Relaxed structures: LaRu3Si2

In LaRu3Si2, one La atom in 6 was replaced by Ca or Ba. All runs used one cell of 36 atoms, in which the atoms and the lattice relaxed.

LaRu3Si2 (P6/mmm), relaxed in PBEsol (VASP):
{"group": "P6/mmm", "cell": {"a": 5.639, "c": 3.559}, "sites": [["La", "1a", 0, 0, 0], ["Ru", "3g", 0, 0.5, 0.5], ["Si", "2c", "1/3", "2/3", 0]]}

Ca substituting for La in LaRu3Si2 (P6/mmm), 1 in 6, relaxed in PBEsol (VASP) (doubtful: the cells may differ in a second way, such as a distortion that only some of them made, so their differences needn't come from the stated change):
{"group": "P-1", "cell": {"a": 9.01, "b": 9.012, "c": 9.02, "alpha": 65.66, "beta": 65.63, "gamma": 65.54}, "sites": [["Ca", "1a", 0, 0, 0], ["La", "1h", 0.5, 0.5, 0.5], ["La", "2i", 0.1641, 0.1624, 0.1641], ["La", "2i", 0.3323, 0.3324, 0.3328], ["Ru", "2i", 0.0755, 0.5679, 0.0751], ["Ru", "2i", 0.0802, 0.582, 0.5823], ["Ru", "2i", 0.0927, 0.0929, 0.5921], ["Ru", "2i", 0.2401, 0.2404, 0.74], ["Ru", "2i", 0.2505, 0.7513, 0.7523], ["Ru", "2i", 0.2625, 0.7575, 0.2619], ["Ru", "2i", 0.4069, 0.9072, 0.4067], ["Ru", "2i", 0.4172, 0.9144, 0.9153], ["Ru", "2i", 0.4259, 0.4259, 0.9275], ["Si", "2i", 0.0307, 0.6615, 0.3084], ["Si", "2i", 0.1389, 0.8483, 0.5129], ["Si", "2i", 0.1959, 0.4832, 0.8204], ["Si", "2i", 0.2998, 0.6785, 0.022], ["Si", "2i", 0.3612, 0.991, 0.6476], ["Si", "2i", 0.4703, 0.1836, 0.8453]]}

Ba substituting for La in LaRu3Si2 (P6/mmm), 1 in 6, relaxed in PBEsol (VASP):
{"group": "R-3m", "cell": {"a": 10.242, "c": 19.643}, "sites": [["Ba", "3a", 0, 0, 0], ["La", "3b", 0, 0, 0.5], ["La", "6c", 0, 0, 0.1656], ["La", "6c", 0, 0, 0.3328], ["Ru", "18h", 0.0008, 0.5004, 0.0836], ["Ru", "18h", 0.0076, 0.5038, 0.417], ["Ru", "18h", 0.0084, 0.5042, 0.2498], ["Si", "18f", 0, 0.3336, 0], ["Si", "18g", 0, 0.3338, 0.5]]}
